Relaxed structures: K2NaBP2

One point defect at a time was put into K2NaBP2: Na vacancy; K vacancy (8-fold site). The perfect cell has 36 atoms. Its lattice was held, and the atoms relaxed.

K2NaBP2 (C2/m), relaxed in r2SCAN:
{"group": "C2/m", "cell": {"a": 12.535, "b": 4.981, "c": 12.094, "beta": 120.55}, "sites": [["B", "2a", 0, 0, 0], ["B", "2c", 0, 0, 0.5], ["K", "4i", 0.0163, 0.5, 0.1777], ["K", "4i", 0.1764, 0.5, 0.5915], ["Na", "4i", 0.2028, 0, 0.8675], ["P", "4i", 0.0311, 0, 0.3724], ["P", "4i", 0.164, 0, 0.0882]]}

A neutral Na vacancy in K2NaBP2 (C2/m), 36-atom cell, spin-polarized, relaxed in r2SCAN:
35
Lattice="6.2677 -7.4717 0.0173 -6.2677 -7.4717 -0.0173 6.1764 0 -10.3981" pbc="T T T"
B -0.063 -7.472 -10.318
P 7.72 -9.959 -9.497
P 7.72 -4.984 -9.497
P 1.424 -7.472 -9.378
Na 2.802 -9.966 -9.021
Na 9.069 -7.472 -9.018
Na 2.802 -4.978 -9.021
K 5.121 -7.472 -8.778
K 5.249 -12.453 -8.605
K 5.249 -2.491 -8.605
P -1.939 -7.472 -6.588
P 4.225 -9.978 -6.512
P 4.225 -4.965 -6.512
K 7.631 -9.996 -6.192
K 7.631 -4.947 -6.192
K 1.429 -7.472 -6.129
B 9.319 -7.472 -5.321
B 3.06 -9.974 -5.178
B 3.06 -4.969 -5.178
K -1.58 -9.928 -4.185
K 4.741 -7.472 -4.223
K -1.58 -5.016 -4.185
P 8.096 -7.472 -4.057
P 1.892 -9.973 -3.845
P 1.892 -4.97 -3.845
K 0.65 -7.472 -1.822
K 1.26 -12.693 -1.733
K 1.26 -2.251 -1.733
Na 3.4 -9.895 -1.379
Na 3.4 -5.048 -1.379
P -1.512 -10.046 -0.874
P 4.825 -7.472 -0.874
P -1.512 -4.898 -0.874
B 0.021 -10.046 -0.011
B 0.021 -4.898 -0.011

A neutral Na vacancy in K2NaBP2 (C2/m), 36-atom cell, spin-polarized, relaxed in PBEsol:
35
Lattice="6.2272 -7.4102 0.0339 -6.2272 -7.4102 -0.0339 6.1087 0 -10.2706" pbc="T T T"
B -0.091 -7.41 -10.206
P 7.643 -9.881 -9.358
P 7.643 -4.939 -9.358
P 1.398 -7.41 -9.259
Na 2.764 -9.884 -8.901
Na 8.99 -7.41 -8.888
Na 2.764 -4.937 -8.901
K 5.082 -7.41 -8.664
K 5.203 -12.349 -8.504
K 5.203 -2.472 -8.504
P -1.908 -7.41 -6.533
P 4.212 -9.895 -6.432
P 4.212 -4.926 -6.432
K 7.567 -9.913 -6.095
K 7.567 -4.908 -6.095
K 1.405 -7.41 -6.049
B 9.249 -7.41 -5.247
B 3.025 -9.892 -5.111
B 3.025 -4.928 -5.111
K -1.585 -9.842 -4.158
K 4.703 -7.41 -4.176
K -1.585 -4.978 -4.158
P 8.011 -7.41 -3.991
P 1.834 -9.896 -3.793
P 1.834 -4.925 -3.793
K 0.638 -7.41 -1.801
K 1.242 -12.596 -1.71
K 1.242 -2.225 -1.71
Na 3.37 -9.82 -1.365
Na 3.37 -5 -1.365
P -1.519 -9.938 -0.888
P 4.79 -7.41 -0.871
P -1.519 -4.883 -0.888
B 0.013 -9.959 -0.015
B 0.013 -4.861 -0.015

A neutral K vacancy (8-fold site) in K2NaBP2 (C2/m), 36-atom cell, spin-polarized, relaxed in r2SCAN:
35
Lattice="6.2677 -7.4717 0.0173 -6.2677 -7.4717 -0.0173 6.1764 0 -10.3981" pbc="T T T"
B 0.02 -7.472 -10.371
P 1.55 -7.472 -9.485
P 7.594 -9.994 -9.441
P 7.594 -4.949 -9.441
Na 8.953 -7.472 -9.115
Na 2.803 -10.008 -8.993
Na 2.803 -4.935 -8.993
K 5.257 -7.472 -8.699
K 5.25 -12.484 -8.621
K 5.25 -2.46 -8.621
P -2.054 -7.472 -6.593
P 4.339 -9.946 -6.541
P 4.339 -4.997 -6.541
K 7.714 -9.91 -6.167
K 7.714 -5.034 -6.167
K 1.419 -7.472 -6.113
B 3.129 -10.008 -5.246
B -3.154 -7.472 -5.208
B 3.129 -4.935 -5.246
K -1.464 -9.944 -4.174
K 4.74 -7.472 -4.189
K -1.464 -4.999 -4.174
P 1.928 -10.056 -3.955
P 1.928 -4.888 -3.955
P 8.266 -7.472 -3.8
K 0.974 -12.481 -1.763
K 0.974 -2.462 -1.763
Na 3.132 -9.73 -1.378
Na -2.617 -7.472 -1.404
Na 3.132 -5.213 -1.378
P -1.602 -10.163 -0.886
P -1.602 -4.781 -0.886
P 4.851 -7.472 -0.828
B -0.072 -10.021 -0.009
B -0.072 -4.922 -0.009

A neutral K vacancy (8-fold site) in K2NaBP2 (C2/m), 36-atom cell, spin-polarized, relaxed in PBEsol:
35
Lattice="6.2272 -7.4102 0.0339 -6.2272 -7.4102 -0.0339 6.1087 0 -10.2706" pbc="T T T"
B 0.002 -7.41 -10.257
P 1.531 -7.41 -9.362
P 7.51 -9.909 -9.297
P 7.51 -4.912 -9.297
Na 8.88 -7.41 -8.976
Na 2.77 -9.934 -8.874
Na 2.77 -4.887 -8.874
K 5.209 -7.41 -8.596
K 5.208 -12.383 -8.516
K 5.208 -2.438 -8.516
P 4.332 -9.857 -6.464
P -2.023 -7.41 -6.532
P 4.332 -4.963 -6.464
K 7.65 -9.823 -6.07
K 7.65 -4.998 -6.07
K 1.393 -7.41 -6.034
B 3.096 -9.924 -5.188
B -3.142 -7.41 -5.156
B 3.096 -4.897 -5.188
K -1.473 -9.873 -4.145
K 4.71 -7.41 -4.145
K -1.473 -4.947 -4.145
P 1.871 -9.978 -3.913
P 1.871 -4.842 -3.913
P 8.176 -7.41 -3.726
K 0.955 -12.38 -1.736
K 0.955 -2.44 -1.736
Na 3.083 -9.637 -1.363
Na -2.597 -7.41 -1.406
Na 3.083 -5.184 -1.363
P -1.607 -10.096 -0.903
P -1.607 -4.724 -0.903
P 4.822 -7.41 -0.821
B -0.083 -9.942 -0.01
B -0.083 -4.878 -0.01
